Relaxed structures: La2Rh

The outermost plane of La on both faces of a (11-20) film of La2Rh was replaced by Y, Ce or Nd. The film has 12 atoms in its cell. They relaxed, at the in-plane lattice that an earlier step gave it.

A (11-20) film of La2Rh, about 8 Å thick, relaxed in PBEsol:
12
Lattice="6.1527 -0.0001 0 -2.9299 6.7452 0 0 0 19.3688" pbc="T T F"
La 0.753 1.795 6.604
Rh -1.465 3.373 6.618
La 2.47 4.95 6.604
Rh 0 0 8.512
La 3.822 1.722 8.639
La -0.599 5.023 8.639
La 0.865 1.65 10.73
La 2.357 5.095 10.73
Rh -1.465 3.373 10.857
Rh 0 0 12.751
La 3.935 1.577 12.765
La -0.712 5.168 12.765

A (11-20) film of La2Rh, about 8 Å thick, relaxed in r2SCAN:
12
Lattice="6.1527 -0.0001 0 -2.9299 6.7452 0 0 0 19.3688" pbc="T T F"
La 0.751 1.793 6.501
Rh -1.465 3.373 6.51
La 2.472 4.952 6.501
Rh 0 0 8.471
La 3.825 1.725 8.6
La -0.603 5.02 8.6
La 0.862 1.648 10.768
La 2.361 5.097 10.768
Rh -1.465 3.373 10.898
Rh 0 0 12.858
La 3.937 1.579 12.868
La -0.714 5.166 12.868

A (11-20) film of La2Rh, about 8 Å thick, with Y for the outermost La, relaxed in PBEsol:
12
Lattice="6.1527 -0.0001 0 -2.9299 6.7452 0 0 0 19.1614" pbc="T T F"
Y 0.726 1.798 6.645
Rh -1.465 3.373 6.567
Y 2.497 4.947 6.645
Rh 0 0 8.456
La 3.823 1.731 8.515
La -0.6 5.014 8.515
La 0.865 1.642 10.646
La 2.358 5.104 10.646
Rh -1.465 3.373 10.706
Y 3.962 1.574 12.516
Y -0.739 5.171 12.516
Rh 0 0 12.595

A (11-20) film of La2Rh, about 8 Å thick, with Y for the outermost La, relaxed in r2SCAN:
12
Lattice="6.1527 -0.0001 0 -2.9299 6.7452 0 0 0 19.1614" pbc="T T F"
Y 0.73 1.778 6.541
Rh -1.465 3.373 6.48
Y 2.493 4.967 6.541
Rh 0 0 8.403
La 3.825 1.74 8.48
La -0.602 5.005 8.48
La 0.863 1.632 10.682
La 2.36 5.113 10.682
Rh -1.465 3.373 10.758
Y 3.958 1.594 12.621
Y -0.735 5.151 12.621
Rh 0 0 12.681

A (11-20) film of La2Rh, about 8 Å thick, with Ce for the outermost La, spin-polarized, relaxed in PBEsol:
12
Lattice="6.1527 -0.0001 0 -2.9299 6.7452 0 0 0 19.1614" pbc="T T F"
Rh -1.465 3.373 6.534
Ce 0.772 1.991 6.651
Ce 2.45 4.754 6.651
Rh 0 0 8.354
La 3.841 1.659 8.565
La -0.618 5.086 8.565
La 0.847 1.713 10.596
La 2.376 5.032 10.596
Rh -1.465 3.373 10.807
Ce 3.915 1.381 12.511
Ce -0.693 5.364 12.511
Rh 0 0 12.628
